Relaxed structures: Pb3CdSn2Se6

One point defect at a time was put into Pb3CdSn2Se6: Se vacancy (next to 2 Cd, 2 Pb and 2 Sn); Cd-on-Pb antisite (site 3 of 3). The perfect cell has 24 atoms. Its lattice was held, and the atoms relaxed.

Pb3CdSn2Se6 (P1), relaxed in HSE06:
24
Lattice="0.0003 8.553 0.0006 2.4874 4.2761 -7.0224 -11.1705 2.1379 0.0077" pbc="T T T"
Se 0.526 6.415 -6.274
Se 0.526 10.692 -6.274
Pb -1.632 4.274 -5.814
Pb -1.632 8.551 -5.813
Se -3.703 6.418 -5.14
Se -3.703 10.695 -5.14
Pb -5.877 8.55 -4.675
Pb -5.877 12.827 -4.675
Se -7.959 6.422 -3.944
Se -7.959 10.699 -3.944
Cd 1.115 6.405 -3.526
Cd 1.115 10.682 -3.526
Se -0.609 4.264 -2.943
Se -0.609 8.54 -2.942
Sn -2.995 6.422 -2.415
Sn -2.995 10.698 -2.415
Se -4.848 4.272 -1.808
Se -4.848 8.548 -1.807
Sn -7.141 6.423 -1.27
Sn -7.141 10.7 -1.27
Se -9.003 4.275 -0.727
Se -9.002 8.552 -0.727
Pb -0.044 4.278 -0.045
Pb -0.043 8.555 -0.045

Pb3CdSn2Se6 (P1), relaxed in r2SCAN+rVV10:
24
Lattice="0.0001 8.5074 0.0007 2.4764 4.2532 -6.9883 -11.0538 2.1267 0.0317" pbc="T T T"
Se 0.511 6.38 -6.257
Se 0.512 10.633 -6.257
Pb -1.604 4.252 -5.795
Pb -1.604 8.506 -5.795
Se -3.682 6.383 -5.119
Se -3.682 10.636 -5.119
Pb -5.808 8.505 -4.649
Pb -5.808 12.759 -4.649
Se -7.913 6.385 -3.902
Se -7.913 10.638 -3.901
Cd 1.146 6.376 -3.507
Cd 1.146 10.629 -3.507
Se -0.633 4.241 -2.921
Se -0.633 8.495 -2.921
Sn -2.91 6.39 -2.381
Sn -2.91 10.644 -2.381
Se -4.809 4.248 -1.782
Se -4.809 8.502 -1.782
Sn -7.017 6.39 -1.228
Sn -7.017 10.643 -1.228
Se -8.915 4.251 -0.701
Se -8.915 8.505 -0.701
Pb -0.014 4.255 -0.031
Pb -0.014 8.509 -0.031

A neutral Se vacancy (next to 2 Cd, 2 Pb and 2 Sn) in Pb3CdSn2Se6 (P1), 24-atom cell, relaxed in HSE06:
23
Lattice="0.0003 8.553 0.0006 2.4874 4.2761 -7.0224 -11.1705 2.1379 0.0077" pbc="T T T"
Pb 2.464 12.788 -6.963
Se 0.465 10.634 -6.568
Se 0.568 6.274 -6.058
Pb -1.639 8.496 -5.776
Pb -1.612 4.235 -5.737
Se -3.701 6.34 -5.483
Se -3.617 10.61 -5.085
Pb -5.88 8.529 -4.711
Pb -5.852 4.302 -4.639
Se -7.859 10.643 -4.316
Se -7.875 6.364 -3.977
Cd -9.789 8.904 -3.486
Cd 0.307 2.979 -3.287
Se -0.745 8.429 -2.904
Sn -2.97 10.687 -2.401
Sn -2.725 6.523 -2.256
Se -4.971 4.091 -1.829
Se -4.59 8.469 -1.736
Sn -7.207 6.352 -1.284
Sn -6.996 2.216 -1.155
Se -9.139 8.365 -0.88
Se -8.942 4.201 -0.675
Pb -0.051 4.221 -0.033

A neutral Se vacancy (next to 2 Cd, 2 Pb and 2 Sn) in Pb3CdSn2Se6 (P1), 24-atom cell, relaxed in PBEsol:
23
Lattice="0.0011 8.4604 0.0027 2.4437 4.2283 -6.9274 -10.9536 2.1137 0.0149" pbc="T T T"
Pb -8.488 14.753 -6.894
Se 0.446 10.534 -6.398
Se 0.521 6.263 -6.171
Pb -1.6 8.408 -5.739
Pb -1.557 4.175 -5.557
Se -3.643 6.282 -5.324
Se -3.618 10.538 -5.081
Pb -5.74 4.254 -4.616
Pb -5.795 8.423 -4.626
Se -7.741 10.555 -4.166
Se -7.891 6.35 -3.882
Cd -9.571 8.66 -3.504
Cd 0.354 2.806 -3.215
Se -0.657 8.324 -2.903
Sn -2.835 10.548 -2.339
Sn -2.727 6.398 -2.234
Se -4.801 4.125 -1.792
Se -4.593 8.372 -1.693
Sn -6.872 2.152 -1.156
Sn -6.953 6.285 -1.202
Se -8.855 8.369 -0.776
Se -8.821 4.173 -0.713
Pb -0.016 4.206 -0.04

A neutral Se vacancy (next to 2 Cd, 2 Pb and 2 Sn) in Pb3CdSn2Se6 (P1), 24-atom cell, relaxed in r2SCAN:
23
Lattice="0.0003 8.5534 0.0009 2.4924 4.276 -7.0366 -11.1615 2.138 0.0191" pbc="T T T"
Pb -8.683 14.93 -6.972
Se 0.471 10.636 -6.57
Se 0.563 6.281 -6.084
Pb -1.63 8.494 -5.79
Pb -1.597 4.231 -5.716
Se -3.702 6.342 -5.491
Se -3.627 10.618 -5.085
Pb -5.879 8.534 -4.704
Pb -5.854 4.3 -4.644
Se -7.869 10.653 -4.32
Se -7.909 6.378 -3.958
Cd -9.757 8.853 -3.491
Cd 0.308 2.968 -3.298
Se -0.707 8.426 -2.916
Sn -2.953 10.694 -2.402
Sn -2.704 6.521 -2.257
Se -4.959 4.098 -1.822
Se -4.569 8.465 -1.737
Sn -7.196 6.356 -1.275
Sn -6.99 2.216 -1.149
Se -9.126 8.375 -0.851
Se -8.934 4.203 -0.676
Pb -0.059 4.221 -0.046

A neutral Se vacancy (next to 2 Cd, 2 Pb and 2 Sn) in Pb3CdSn2Se6 (P1), 24-atom cell, relaxed in r2SCAN+rVV10:
23
Lattice="0.0001 8.5074 0.0007 2.4764 4.2532 -6.9883 -11.0538 2.1267 0.0317" pbc="T T T"
Pb -8.572 14.85 -6.936
Se 0.46 10.593 -6.499
Se 0.542 6.271 -6.114
Pb -1.609 8.448 -5.773
Pb -1.553 4.2 -5.596
Se -3.677 6.315 -5.427
Se -3.618 10.584 -5.066
Pb -5.792 4.275 -4.63
Pb -5.826 8.488 -4.649
Se -7.817 10.615 -4.256
Se -7.888 6.369 -3.903
Cd -9.652 8.743 -3.479
Cd 0.361 2.894 -3.256
Se -0.676 8.377 -2.907
Sn -2.895 10.624 -2.37
Sn -2.695 6.459 -2.246
Se -4.884 4.107 -1.797
Se -4.555 8.409 -1.719
Sn -7.07 6.324 -1.233
Sn -6.931 2.188 -1.149
Se -8.998 8.367 -0.793
Se -8.871 4.19 -0.695
Pb -0.055 4.213 -0.054

A neutral Cd-on-Pb antisite (site 3 of 3) in Pb3CdSn2Se6 (P1), 24-atom cell, relaxed in HSE06:
24
Lattice="0.0003 8.553 0.0006 2.4874 4.2761 -7.0224 -11.1705 2.1379 0.0077" pbc="T T T"
Pb 2.469 4.281 -7.015
Se 0.454 6.351 -6.307
Se 0.594 10.694 -6.147
Pb -1.632 4.339 -5.766
Pb -1.674 8.537 -5.815
Se -3.904 10.489 -5.153
Se -3.728 6.464 -5.101
Pb -5.86 12.841 -4.716
Cd -5.843 8.668 -4.366
Se -7.68 6.696 -4.081
Se -7.84 10.566 -4.011
Cd 1.229 6.397 -3.578
Cd 0.875 10.64 -3.438
Se -0.602 4.35 -2.946
Se -0.666 8.4 -2.94
Sn -2.951 6.456 -2.43
Sn -3.048 10.666 -2.42
Se -4.91 4.187 -1.81
Se -4.793 8.556 -1.771
Sn -7.161 6.424 -1.297
Sn -7.117 10.784 -1.329
Se -9.027 4.295 -1.008
Se -9.043 8.49 -0.708
Pb 0.001 4.314 -0.031

A neutral Cd-on-Pb antisite (site 3 of 3) in Pb3CdSn2Se6 (P1), 24-atom cell, relaxed in PBEsol:
24
Lattice="0.0011 8.4604 0.0027 2.4437 4.2283 -6.9274 -10.9536 2.1137 0.0149" pbc="T T T"
Pb -8.483 6.354 -6.896
Se 0.423 6.313 -6.264
Se 0.5 10.595 -6.178
Pb -1.66 4.23 -5.753
Pb -1.624 8.462 -5.743
Se -3.751 6.428 -5.096
Se -3.818 10.455 -5.105
Cd -5.772 8.481 -4.579
Pb -5.774 12.695 -4.62
Se -7.688 6.564 -3.964
Se -7.799 10.502 -3.928
Cd 1.175 6.325 -3.502
Cd 1.112 10.508 -3.426
Se -0.603 4.209 -2.927
Se -0.644 8.398 -2.892
Sn -2.855 6.366 -2.36
Sn -2.87 10.556 -2.344
Se -4.779 4.214 -1.761
Se -4.779 8.454 -1.828
Sn -6.903 6.362 -1.191
Sn -6.91 10.587 -1.199
Se -8.809 4.241 -0.677
Se -8.853 8.448 -0.688
Pb -10.94 6.34 0.008

A neutral Cd-on-Pb antisite (site 3 of 3) in Pb3CdSn2Se6 (P1), 24-atom cell, relaxed in r2SCAN:
24
Lattice="0.0003 8.5534 0.0009 2.4924 4.276 -7.0366 -11.1615 2.138 0.0191" pbc="T T T"
Pb 2.473 4.285 -7.034
Se 0.453 6.358 -6.32
Se 0.591 10.701 -6.151
Pb -1.638 4.324 -5.79
Pb -1.663 8.547 -5.83
Se -3.902 10.506 -5.158
Se -3.746 6.483 -5.105
Pb -5.864 12.842 -4.721
Cd -5.842 8.643 -4.423
Se -7.708 6.685 -4.065
Se -7.847 10.572 -4.003
Cd 1.229 6.394 -3.581
Cd 0.949 10.627 -3.437
Se -0.586 4.327 -2.96
Se -0.648 8.408 -2.947
Sn -2.945 6.457 -2.435
Sn -3.033 10.672 -2.421
Se -4.892 4.198 -1.807
Se -4.794 8.554 -1.788
Sn -7.141 6.432 -1.277
Sn -7.104 10.771 -1.314
Se -9.002 4.293 -0.931
Se -9.029 8.5 -0.699
Pb -0.012 4.307 -0.039

A neutral Cd-on-Pb antisite (site 3 of 3) in Pb3CdSn2Se6 (P1), 24-atom cell, relaxed in r2SCAN+rVV10:
24
Lattice="0.0001 8.5074 0.0007 2.4764 4.2532 -6.9883 -11.0538 2.1267 0.0317" pbc="T T T"
Pb -8.577 6.391 -6.952
Se 0.444 6.34 -6.295
Se 0.559 10.654 -6.15
Pb -1.64 4.266 -5.772
Pb -1.633 8.51 -5.788
Se -3.752 6.47 -5.093
Se -3.849 10.491 -5.131
Pb -5.814 12.769 -4.665
Cd -5.795 8.548 -4.489
Se -7.703 6.613 -4.001
Se -7.799 10.526 -3.962
Cd 1.203 6.362 -3.545
Cd 1.054 10.578 -3.42
Se -0.595 4.271 -2.945
Se -0.635 8.412 -2.926
Sn -2.907 6.413 -2.403
Sn -2.951 10.618 -2.385
Se -4.823 4.213 -1.785
Se -4.783 8.51 -1.804
Sn -7.01 10.667 -1.253
Sn -7.022 6.397 -1.224
Se -8.899 4.268 -0.794
Se -8.934 8.48 -0.689
Pb -0.01 4.261 -0.028
